Crystal record: TiNbBi (P4/nmm)

This crystal was modelled from TiNbSb (I4mm) by relaxing it anew from a structure of space group P4/nmm, then replacing Sb by Bi.

Method
r2SCAN: meta-GGA DFT (our DFT code), gave the structure
HSE06: hybrid DFT (our DFT code), relaxed for itself
PBEsol: plane-wave DFT (our DFT code), relaxed for itself
PET-OMat-S: machine-learned potential, relaxed for itself

Computing times, on virtual CPUs of a shared AMD EPYC server
Method | k-points | One run
r2SCAN (our DFT code) | 10×10×4 | 46 s on 1 CPU
r2SCAN (VASP) | 10×10×4 | not given
PBEsol (our DFT code) | 10×10×4 | 26 s on 1 CPU
r2SCAN+SOC (our DFT code) | 10×10×4 | 1.8 min on 2 CPUs
SCAN+rVV10 (VASP) | 10×10×4 | not given
HSE06 (our DFT code) | 8×8×3 | 72 s on 2 CPUs
HISS (our DFT code) | 8×8×3 | 91 s on 2 CPUs
PET-OMat-S | n/a | under 1 s on 1 CPU
One run is the wall time to compute the 6-atom cell from scratch, at fixed geometry with those k-points, plus any analysis of its bands, orbitals and charges, which differs between methods.

HSE06 tends to make a metal's bands too wide and its moments too large, so a GGA is often nearer to measurement. The density of states is a broadened average over interpolated bands, and can be 20% or more from the value at the Fermi level itself.

Structure
The crystal is tetragonal (P4/nmm). Its primitive cell in POSCAR format:
TiNbBi
1.0
3.6143 0 0
0 3.6143 0
0 0 9.0622
Ti Nb Bi
2 2 2
Direct
0.5 0 0.0795
0 0.5 0.9205
0.5 0 0.4244
0 0.5 0.5756
0.5 0 0.7589
0 0.5 0.2411

Properties
Property | r2SCAN | HSE06 | PBEsol | PET-OMat-S
Formation energy (eV/atom) | −0.049 | −0.087 | −0.064 | 0.020
Volume per atom (Å³) | 19.73 | 19.36 | 19.24 | 20.11
Bulk modulus (GPa) | n/a | 138 | 132 | 115
Density of states at E_F (states/eV per atom) | 0.49 | 0.34 | 0.57 | n/a
Shear modulus (GPa) | n/a | 78 | 72 | 60
Debye temperature from elasticity (K) | n/a | 344 | 330 | 305
Highest phonon at Γ (cm⁻¹) | n/a | 275 | 264 | 237

It has no band gap in r2SCAN, and the states at the Fermi level are mainly Ti d and Nb d. It has none in HSE06 or HISS either.

Stability
At 0 K, PBEsol finds no imaginary vibration at the zone centre.